Relaxed structures: InGaZnO4

A uniaxial stress strained InGaZnO4 along [11-20]. Positive strain is tensile. Indices refer to the conventional cell of the ordered crystal (R3m). The atoms and the rest of the lattice relaxed, so that the only stress is the imposed one.

InGaZnO4 (R3m), relaxed in LC-ωPBE (our DFT code):
{"group": "R3m", "cell": {"a": 3.285, "c": 25.701}, "sites": [["Ga", "3a", 0, 0, 0.5686], ["In", "3a", 0, 0, 0.7848], ["O", "3a", 0, 0, 0.0772], ["O", "3a", 0, 0, 0.4928], ["O", "3a", 0, 0, 0.6449], ["O", "3a", 0, 0, 0.9022], ["Zn", "3a", 0, 0, 0.0009]]}

InGaZnO4 (R3m), -1.5% uniaxial strain along [11-20], relaxed in r2SCAN (our DFT code):
{"group": "Cm", "cell": {"a": 5.771, "b": 3.261, "c": 8.84, "beta": 102.72}, "sites": [["Ga", "2a", 0.0684, 0.5, 0.7062], ["In", "2a", 0.2849, 0.5, 0.3542], ["O", "2a", 0.0753, 0, 0.2301], ["O", "2a", 0.1479, 0.5, 0.9348], ["O", "2a", 0.3995, 0.5, 0.7077], ["O", "2a", 0.495, 0, 0.4793], ["Zn", "2a", 0.0003, 0, 0.0018]]}

InGaZnO4 (R3m), -1.5% uniaxial strain along [11-20], relaxed in optPBE-vdW (VASP):
{"group": "Cm", "cell": {"a": 5.86, "b": 3.312, "c": 8.999, "beta": 102.71}, "sites": [["Ga", "2a", 0.0682, 0.5, 0.7059], ["In", "2a", 0.2849, 0.5, 0.3546], ["O", "2a", 0.0754, 0, 0.2305], ["O", "2a", 0.148, 0.5, 0.9345], ["O", "2a", 0.3993, 0.5, 0.7071], ["O", "2a", 0.4948, 0, 0.4791], ["Zn", "2a", 0.0008, 0, 0.0026]]}

InGaZnO4 (R3m), -1.5% uniaxial strain along [11-20], relaxed in HSE06 (our DFT code):
{"group": "Cm", "cell": {"a": 5.769, "b": 3.261, "c": 8.849, "beta": 102.71}, "sites": [["Ga", "2a", 0.4318, 0, 0.2942], ["In", "2a", 0.215, 0, 0.6453], ["O", "2a", 0.0054, 0.5, 0.5212], ["O", "2a", 0.1007, 0, 0.2929], ["O", "2a", 0.3523, 0, 0.0657], ["O", "2a", 0.4241, 0.5, 0.7687], ["Zn", "2a", 0.4994, 0.5, 0.9978]]}

InGaZnO4 (R3m), -1.5% uniaxial strain along [11-20], relaxed in LC-ωPBE (our DFT code):
{"group": "Cm", "cell": {"a": 5.727, "b": 3.236, "c": 8.814, "beta": 102.66}, "sites": [["Ga", "2a", 0.4317, 0, 0.2942], ["In", "2a", 0.215, 0, 0.6454], ["O", "2a", 0.0053, 0.5, 0.5214], ["O", "2a", 0.1009, 0, 0.2936], ["O", "2a", 0.3523, 0, 0.0657], ["O", "2a", 0.4242, 0.5, 0.7688], ["Zn", "2a", 0.4992, 0.5, 0.9967]]}

InGaZnO4 (R3m), -1.5% uniaxial strain along [11-20], relaxed in optB88-vdW (CP2K):
{"group": "Cm", "cell": {"a": 5.867, "b": 3.316, "c": 8.967, "beta": 102.77}, "sites": [["Ga", "2a", 0.4316, 0, 0.2931], ["In", "2a", 0.2154, 0, 0.6458], ["O", "2a", 0.0055, 0.5, 0.5211], ["O", "2a", 0.1006, 0, 0.2926], ["O", "2a", 0.3517, 0, 0.0648], ["O", "2a", 0.4248, 0.5, 0.7701], ["Zn", "2a", 0.4992, 0.5, 0.9982]]}

InGaZnO4 (R3m), -3% uniaxial strain along [11-20], relaxed in r2SCAN (our DFT code):
{"group": "Cm", "cell": {"a": 5.807, "b": 3.211, "c": 8.879, "beta": 102.88}, "sites": [["Ga", "2a", 0.4317, 0, 0.2938], ["In", "2a", 0.215, 0, 0.6456], ["O", "2a", 0.003, 0.5, 0.5203], ["O", "2a", 0.1034, 0, 0.2926], ["O", "2a", 0.3494, 0, 0.0657], ["O", "2a", 0.4263, 0.5, 0.7703], ["Zn", "2a", 0.4998, 0.5, 0.9976]]}

InGaZnO4 (R3m), -3% uniaxial strain along [11-20], relaxed in optPBE-vdW (VASP):
{"group": "Cm", "cell": {"a": 5.896, "b": 3.261, "c": 9.039, "beta": 102.88}, "sites": [["Ga", "2a", 0.0679, 0.5, 0.7059], ["In", "2a", 0.2851, 0.5, 0.3547], ["O", "2a", 0.0739, 0, 0.2301], ["O", "2a", 0.1506, 0.5, 0.9341], ["O", "2a", 0.3963, 0.5, 0.7068], ["O", "2a", 0.4968, 0, 0.4794], ["Zn", "2a", 0.0007, 0, 0.0032]]}

InGaZnO4 (R3m), -3% uniaxial strain along [11-20], relaxed in HSE06 (our DFT code):
{"group": "Cm", "cell": {"a": 5.804, "b": 3.211, "c": 8.889, "beta": 102.87}, "sites": [["Ga", "2a", 0.432, 0, 0.2942], ["In", "2a", 0.2148, 0, 0.6452], ["O", "2a", 0.0036, 0.5, 0.5208], ["O", "2a", 0.1036, 0, 0.2932], ["O", "2a", 0.3497, 0, 0.0662], ["O", "2a", 0.4255, 0.5, 0.7691], ["Zn", "2a", 0.4995, 0.5, 0.9971]]}

InGaZnO4 (R3m), -3% uniaxial strain along [11-20], relaxed in LC-ωPBE (our DFT code):
{"group": "Cm", "cell": {"a": 5.763, "b": 3.187, "c": 8.853, "beta": 102.81}, "sites": [["Ga", "2a", 0.0682, 0.5, 0.7058], ["In", "2a", 0.2852, 0.5, 0.3547], ["O", "2a", 0.0743, 0, 0.2308], ["O", "2a", 0.1504, 0.5, 0.9338], ["O", "2a", 0.3961, 0.5, 0.7062], ["O", "2a", 0.4966, 0, 0.4789], ["Zn", "2a", 0.0007, 0, 0.0039]]}

InGaZnO4 (R3m), -3% uniaxial strain along [11-20], relaxed in optB88-vdW (CP2K):
{"group": "Cm", "cell": {"a": 5.904, "b": 3.265, "c": 9.008, "beta": 102.97}, "sites": [["Ga", "2a", 0.0682, 0.5, 0.707], ["In", "2a", 0.2844, 0.5, 0.3543], ["O", "2a", 0.073, 0, 0.2294], ["O", "2a", 0.1516, 0.5, 0.9347], ["O", "2a", 0.3965, 0.5, 0.7072], ["O", "2a", 0.4965, 0, 0.4793], ["Zn", "2a", 0.0013, 0, 0.0024]]}

InGaZnO4 (R3m), -4.5% uniaxial strain along [11-20], relaxed in r2SCAN (our DFT code):
{"group": "Cm", "cell": {"a": 5.843, "b": 3.162, "c": 8.917, "beta": 103.03}, "sites": [["Ga", "2a", 0.0684, 0.5, 0.7063], ["In", "2a", 0.2851, 0.5, 0.3545], ["O", "2a", 0.072, 0, 0.2293], ["O", "2a", 0.1531, 0.5, 0.9338], ["O", "2a", 0.3938, 0.5, 0.7072], ["O", "2a", 0.4991, 0, 0.4801], ["Zn", "2a", 0.4999, 0.5, 0.003]]}

InGaZnO4 (R3m), -4.5% uniaxial strain along [11-20], relaxed in PBEsol (our DFT code):
{"group": "Cm", "cell": {"a": 5.851, "b": 3.166, "c": 8.916, "beta": 103.07}, "sites": [["Ga", "2a", 0.0682, 0.5, 0.7064], ["In", "2a", 0.285, 0.5, 0.3542], ["O", "2a", 0.0716, 0, 0.2289], ["O", "2a", 0.1536, 0.5, 0.9345], ["O", "2a", 0.3937, 0.5, 0.7075], ["O", "2a", 0.4992, 0, 0.4798], ["Zn", "2a", 0.0001, 0, 0.0029]]}

InGaZnO4 (R3m), -4.5% uniaxial strain along [11-20], relaxed in optPBE-vdW (VASP):
{"group": "Cm", "cell": {"a": 5.932, "b": 3.211, "c": 9.077, "beta": 103.04}, "sites": [["Ga", "2a", 0.0679, 0.5, 0.706], ["In", "2a", 0.2852, 0.5, 0.3548], ["O", "2a", 0.0722, 0, 0.2296], ["O", "2a", 0.1532, 0.5, 0.9336], ["O", "2a", 0.3935, 0.5, 0.7066], ["O", "2a", 0.4989, 0, 0.4799], ["Zn", "2a", 0.0006, 0, 0.0037]]}

InGaZnO4 (R3m), -4.5% uniaxial strain along [11-20], relaxed in r2SCAN+D3(BJ) (our DFT code):
{"group": "Cm", "cell": {"a": 5.83, "b": 3.154, "c": 8.891, "beta": 103.03}, "sites": [["Ga", "2a", 0.0686, 0.5, 0.7064], ["In", "2a", 0.2851, 0.5, 0.3544], ["O", "2a", 0.0717, 0, 0.2291], ["O", "2a", 0.1532, 0.5, 0.934], ["O", "2a", 0.3938, 0.5, 0.7072], ["O", "2a", 0.4993, 0, 0.4802], ["Zn", "2a", 0.4997, 0.5, 0.003]]}

InGaZnO4 (R3m), -4.5% uniaxial strain along [11-20], relaxed in HSE06 (our DFT code):
{"group": "Cm", "cell": {"a": 5.839, "b": 3.161, "c": 8.928, "beta": 103.02}, "sites": [["Ga", "2a", 0.068, 0.5, 0.7059], ["In", "2a", 0.2853, 0.5, 0.3549], ["O", "2a", 0.073, 0, 0.2304], ["O", "2a", 0.1528, 0.5, 0.9333], ["O", "2a", 0.3936, 0.5, 0.7066], ["O", "2a", 0.4984, 0, 0.4796], ["Zn", "2a", 0.0003, 0, 0.0034]]}

InGaZnO4 (R3m), -4.5% uniaxial strain along [11-20], relaxed in LC-ωPBE (our DFT code):
{"group": "Cm", "cell": {"a": 5.799, "b": 3.138, "c": 8.89, "beta": 102.94}, "sites": [["Ga", "2a", 0.0683, 0.5, 0.7059], ["In", "2a", 0.2853, 0.5, 0.3548], ["O", "2a", 0.0726, 0, 0.2303], ["O", "2a", 0.1529, 0.5, 0.9333], ["O", "2a", 0.3933, 0.5, 0.706], ["O", "2a", 0.4986, 0, 0.4793], ["Zn", "2a", 0.0004, 0, 0.0044]]}

InGaZnO4 (R3m), -4.5% uniaxial strain along [11-20], relaxed in optB88-vdW (CP2K):
{"group": "Cm", "cell": {"a": 5.94, "b": 3.215, "c": 9.046, "beta": 103.11}, "sites": [["Ga", "2a", 0.4319, 0, 0.293], ["In", "2a", 0.2152, 0, 0.6456], ["O", "2a", 0.001, 0.5, 0.5202], ["O", "2a", 0.1064, 0, 0.2928], ["O", "2a", 0.3463, 0, 0.0659], ["O", "2a", 0.4285, 0.5, 0.7711], ["Zn", "2a", 0.4992, 0.5, 0.9972]]}

InGaZnO4 (R3m), -4.5% uniaxial strain along [11-20], other dimensions held, relaxed in r2SCAN (our DFT code):
{"group": "Cm", "cell": {"a": 5.734, "b": 3.162, "c": 8.798, "beta": 102.55}, "sites": [["Ga", "2a", 0.0687, 0.5, 0.7065], ["In", "2a", 0.2858, 0.5, 0.3541], ["O", "2a", 0.0738, 0, 0.2287], ["O", "2a", 0.1503, 0.5, 0.9345], ["O", "2a", 0.396, 0.5, 0.7072], ["O", "2a", 0.4984, 0, 0.4802], ["Zn", "2a", 0.4986, 0.5, 0.0029]]}

InGaZnO4 (R3m), -4.5% uniaxial strain along [11-20], other dimensions held, relaxed in PBEsol (our DFT code):
{"group": "Cm", "cell": {"a": 5.741, "b": 3.166, "c": 8.794, "beta": 102.57}, "sites": [["Ga", "2a", 0.0685, 0.5, 0.7066], ["In", "2a", 0.2857, 0.5, 0.3538], ["O", "2a", 0.0735, 0, 0.2284], ["O", "2a", 0.1507, 0.5, 0.9352], ["O", "2a", 0.3959, 0.5, 0.7075], ["O", "2a", 0.4985, 0, 0.4799], ["Zn", "2a", 0.4987, 0.5, 0.0028]]}

InGaZnO4 (R3m), -4.5% uniaxial strain along [11-20], other dimensions held, relaxed in optPBE-vdW (VASP):
{"group": "Cm", "cell": {"a": 5.824, "b": 3.211, "c": 8.957, "beta": 102.52}, "sites": [["Ga", "2a", 0.0682, 0.5, 0.7062], ["In", "2a", 0.2859, 0.5, 0.3545], ["O", "2a", 0.0741, 0, 0.2292], ["O", "2a", 0.1503, 0.5, 0.9341], ["O", "2a", 0.3956, 0.5, 0.7066], ["O", "2a", 0.4983, 0, 0.48], ["Zn", "2a", 0.4991, 0.5, 0.0037]]}

InGaZnO4 (R3m), -4.5% uniaxial strain along [11-20], other dimensions held, relaxed in HSE06 (our DFT code):
{"group": "Cm", "cell": {"a": 5.734, "b": 3.161, "c": 8.807, "beta": 102.53}, "sites": [["Ga", "2a", 0.0684, 0.5, 0.7062], ["In", "2a", 0.2859, 0.5, 0.3545], ["O", "2a", 0.0744, 0, 0.2299], ["O", "2a", 0.1501, 0.5, 0.934], ["O", "2a", 0.3957, 0.5, 0.7067], ["O", "2a", 0.4979, 0, 0.4797], ["Zn", "2a", 0.499, 0.5, 0.0033]]}

InGaZnO4 (R3m), -4.5% uniaxial strain along [11-20], other dimensions held, relaxed in LC-ωPBE (our DFT code):
{"group": "Cm", "cell": {"a": 5.691, "b": 3.138, "c": 8.775, "beta": 102.48}, "sites": [["Ga", "2a", 0.0686, 0.5, 0.7062], ["In", "2a", 0.2858, 0.5, 0.3545], ["O", "2a", 0.0741, 0, 0.2297], ["O", "2a", 0.1502, 0.5, 0.934], ["O", "2a", 0.3955, 0.5, 0.7061], ["O", "2a", 0.498, 0, 0.4795], ["Zn", "2a", 0.4992, 0.5, 0.0043]]}

InGaZnO4 (R3m), -4.5% uniaxial strain along [11-20], other dimensions held, relaxed in optB88-vdW (CP2K):
{"group": "Cm", "cell": {"a": 5.831, "b": 3.215, "c": 8.924, "beta": 102.58}, "sites": [["Ga", "2a", 0.4314, 0, 0.2928], ["In", "2a", 0.215, 0, 0.6459], ["O", "2a", 0.0022, 0.5, 0.5201], ["O", "2a", 0.1042, 0, 0.2929], ["O", "2a", 0.3486, 0, 0.0652], ["O", "2a", 0.4271, 0.5, 0.7715], ["Zn", "2a", 0.0002, 0, 0.9973]]}
